Relaxed structures: B5PAs3Sb

Biaxial strain was applied to B5PAs3Sb in the (0001) plane. Positive strain is tensile. Indices refer to the conventional cell of the ordered crystal (R3m). The atoms and the rest of the lattice relaxed, so that the only stress is the imposed one.

B5PAs3Sb (R3m), -1% biaxial strain in the (0001) plane, relaxed in r2SCAN (VASP):
{"group": "R3m", "cell": {"a": 3.387, "c": 42.038}, "sites": [["As", "3a", 0, 0, 0.0023], ["As", "3a", 0, 0, 0.6032], ["As", "3a", 0, 0, 0.7964], ["B", "3a", 0, 0, 0.0519], ["B", "3a", 0, 0, 0.2535], ["B", "3a", 0, 0, 0.4463], ["B", "3a", 0, 0, 0.6525], ["B", "3a", 0, 0, 0.8448], ["P", "3a", 0, 0, 0.3999], ["Sb", "3a", 0, 0, 0.1992]]}

B5PAs3Sb (R3m), -1% biaxial strain in the (0001) plane, relaxed in PBEsol (VASP):
{"group": "R3m", "cell": {"a": 3.377, "c": 41.953}, "sites": [["As", "3a", 0, 0, 0.0023], ["As", "3a", 0, 0, 0.6032], ["As", "3a", 0, 0, 0.7963], ["B", "3a", 0, 0, 0.0519], ["B", "3a", 0, 0, 0.2535], ["B", "3a", 0, 0, 0.4463], ["B", "3a", 0, 0, 0.6525], ["B", "3a", 0, 0, 0.8447], ["P", "3a", 0, 0, 0.3998], ["Sb", "3a", 0, 0, 0.1994]]}

B5PAs3Sb (R3m), -0.5% biaxial strain in the (0001) plane, relaxed in r2SCAN (VASP):
{"group": "R3m", "cell": {"a": 3.404, "c": 41.99}, "sites": [["As", "3a", 0, 0, 0.2036], ["As", "3a", 0, 0, 0.3969], ["As", "3a", 0, 0, 0.9978], ["B", "3a", 0, 0, 0.1551], ["B", "3a", 0, 0, 0.3475], ["B", "3a", 0, 0, 0.5536], ["B", "3a", 0, 0, 0.7465], ["B", "3a", 0, 0, 0.9481], ["P", "3a", 0, 0, 0.6001], ["Sb", "3a", 0, 0, 0.8008]]}

B5PAs3Sb (R3m), -0.5% biaxial strain in the (0001) plane, relaxed in PBEsol (VASP):
{"group": "R3m", "cell": {"a": 3.394, "c": 41.898}, "sites": [["As", "3a", 0, 0, 0.2037], ["As", "3a", 0, 0, 0.3969], ["As", "3a", 0, 0, 0.9978], ["B", "3a", 0, 0, 0.1552], ["B", "3a", 0, 0, 0.3474], ["B", "3a", 0, 0, 0.5537], ["B", "3a", 0, 0, 0.7465], ["B", "3a", 0, 0, 0.9481], ["P", "3a", 0, 0, 0.6002], ["Sb", "3a", 0, 0, 0.8007]]}

B5PAs3Sb (R3m), +0.5% biaxial strain in the (0001) plane, relaxed in r2SCAN (VASP):
{"group": "R3m", "cell": {"a": 3.438, "c": 41.897}, "sites": [["As", "3a", 0, 0, 0.2037], ["As", "3a", 0, 0, 0.397], ["As", "3a", 0, 0, 0.9979], ["B", "3a", 0, 0, 0.1549], ["B", "3a", 0, 0, 0.3474], ["B", "3a", 0, 0, 0.5535], ["B", "3a", 0, 0, 0.7464], ["B", "3a", 0, 0, 0.9481], ["P", "3a", 0, 0, 0.6001], ["Sb", "3a", 0, 0, 0.801]]}

B5PAs3Sb (R3m), +0.5% biaxial strain in the (0001) plane, relaxed in PBEsol (VASP):
{"group": "R3m", "cell": {"a": 3.428, "c": 41.791}, "sites": [["As", "3a", 0, 0, 0.2037], ["As", "3a", 0, 0, 0.397], ["As", "3a", 0, 0, 0.9979], ["B", "3a", 0, 0, 0.1549], ["B", "3a", 0, 0, 0.3474], ["B", "3a", 0, 0, 0.5536], ["B", "3a", 0, 0, 0.7464], ["B", "3a", 0, 0, 0.948], ["P", "3a", 0, 0, 0.6002], ["Sb", "3a", 0, 0, 0.8008]]}

B5PAs3Sb (R3m), +1% biaxial strain in the (0001) plane, relaxed in r2SCAN (VASP):
{"group": "R3m", "cell": {"a": 3.455, "c": 41.852}, "sites": [["As", "3a", 0, 0, 0.0021], ["As", "3a", 0, 0, 0.603], ["As", "3a", 0, 0, 0.7963], ["B", "3a", 0, 0, 0.0519], ["B", "3a", 0, 0, 0.2536], ["B", "3a", 0, 0, 0.4465], ["B", "3a", 0, 0, 0.6526], ["B", "3a", 0, 0, 0.8452], ["P", "3a", 0, 0, 0.3999], ["Sb", "3a", 0, 0, 0.199]]}

B5PAs3Sb (R3m), +1% biaxial strain in the (0001) plane, relaxed in PBEsol (VASP):
{"group": "R3m", "cell": {"a": 3.446, "c": 41.739}, "sites": [["As", "3a", 0, 0, 0.0021], ["As", "3a", 0, 0, 0.603], ["As", "3a", 0, 0, 0.7962], ["B", "3a", 0, 0, 0.052], ["B", "3a", 0, 0, 0.2536], ["B", "3a", 0, 0, 0.4465], ["B", "3a", 0, 0, 0.6526], ["B", "3a", 0, 0, 0.8452], ["P", "3a", 0, 0, 0.3998], ["Sb", "3a", 0, 0, 0.1991]]}

B5PAs3Sb (R3m), +1% biaxial strain in the (0001) plane, other dimensions held, relaxed in r2SCAN (VASP):
{"group": "R3m", "cell": {"a": 3.455, "c": 41.944}, "sites": [["As", "3a", 0, 0, 0.0021], ["As", "3a", 0, 0, 0.603], ["As", "3a", 0, 0, 0.7964], ["B", "3a", 0, 0, 0.0519], ["B", "3a", 0, 0, 0.2536], ["B", "3a", 0, 0, 0.4465], ["B", "3a", 0, 0, 0.6526], ["B", "3a", 0, 0, 0.8452], ["P", "3a", 0, 0, 0.3999], ["Sb", "3a", 0, 0, 0.199]]}

B5PAs3Sb (R3m), +1% biaxial strain in the (0001) plane, other dimensions held, relaxed in PBEsol (VASP):
{"group": "R3m", "cell": {"a": 3.446, "c": 41.844}, "sites": [["As", "3a", 0, 0, 0.0021], ["As", "3a", 0, 0, 0.603], ["As", "3a", 0, 0, 0.7963], ["B", "3a", 0, 0, 0.052], ["B", "3a", 0, 0, 0.2536], ["B", "3a", 0, 0, 0.4465], ["B", "3a", 0, 0, 0.6526], ["B", "3a", 0, 0, 0.8451], ["P", "3a", 0, 0, 0.3998], ["Sb", "3a", 0, 0, 0.1991]]}
